Relaxed structures: NaCdO2

In NaCdO2, every Na atom was replaced by Li or Ag. Each began in the structure of NaCdO2, and the atoms and the lattice relaxed within its symmetry.

NaCdO2 (R-3m), relaxed in PBEsol (Quantum ESPRESSO):
{"group": "R-3m", "cell": {"a": 3.285, "c": 16.383}, "sites": [["Cd", "3b", 0, 0, 0.5], ["Na", "3a", 0, 0, 0], ["O", "6c", 0, 0, 0.2407]]}
